Computed properties of Mn5W (C2/m)

This crystal was derived from V5W (C2/m) by replacing V by Mn.

Method
The geometry is from PBEsol (our DFT code, 420 eV cutoff) under symmetry constraints. Single-point runs followed with LDA+SOC (VASP). Values from the machine-learned potential PET-OMat-S follow a separate relaxation.

Computing times, on virtual CPUs of a shared AMD EPYC server
Method | k-points | One run
PBEsol (our DFT code) | 12×12×6 | 2 min on 1 CPU
LDA+SOC (VASP) | 12×12×6 | not given
PET-OMat-S | n/a | under 1 s on 1 CPU
One run is the wall time to compute the 6-atom cell from scratch, at fixed geometry with those k-points, plus any analysis of its bands, orbitals and charges, which differs between methods.

The formation energy's elemental references include antiferromagnetic fcc Mn. The density of states is a broadened average over interpolated bands, and can be 20% or more from the value at the Fermi level itself. Bulk Mn5W was computed with parallel spins. At its relaxed geometry under PBEsol, the lower of two antiparallel starts ends within 15 meV per magnetic atom, so the true order is left open.

Structure
Monoclinic, C2/m (No. 12), with a = 8.703 Å, b = 3.034 Å, c = 5.507 Å, β = 107.9°
Mn 2a (0, 0, 0), 4i (0.328, 0, 0.153), 4i (0.670, 0, 0.324)
W 2c (0, 0, 1/2)

Stability
At 0 K, PBEsol finds no imaginary vibration at the zone centre. In PBEsol it is unstable against its elements.

Properties
Formation energy (eV/atom): PBEsol gives 0.104, PET-OMat-S gives 0.085
Spin moment per atom (μB): PBEsol gives 0.82, LDA+SOC gives 0.73
Volume per atom (Å³): PBEsol gives 11.53, PET-OMat-S gives 12.07
Bulk modulus (GPa): PBEsol gives 268, PET-OMat-S gives 155
Density of states at E_F (states/eV per atom): PBEsol gives 1.35, LDA+SOC gives 1.54
Shear modulus (GPa): PBEsol gives 93, PET-OMat-S gives 59

It has no band gap in PBEsol, and the states at the Fermi level are mainly Mn d. r2SCAN in our DFT code has no result, as it relaxes the crystal to another structure. The hybrid HSE06 in our DFT code has no result, as its electronic state failed the program's own checks.